Relaxed structures: BiSbSeTe2

The Sb and Bi atoms of BiSbSeTe2 were arranged in different patterns on the sites that they share. All patterns used one cell of 10 atoms with 4 of these sites, and the atoms and the lattice relaxed.

BiSbSeTe2 (Cm), relaxed in PBE+D3(BJ) (VASP):
{"group": "Cm", "cell": {"a": 7.352, "b": 4.243, "c": 10.152, "beta": 103.92}, "sites": [["Bi", "2a", 0.1118, 0.5, 0.315], ["Sb", "2a", 0.3999, 0, 0.6802], ["Se", "2a", 0.0074, 0, 0.5029], ["Te", "2a", 0.2176, 0, 0.1318], ["Te", "2a", 0.291, 0.5, 0.8547]]}
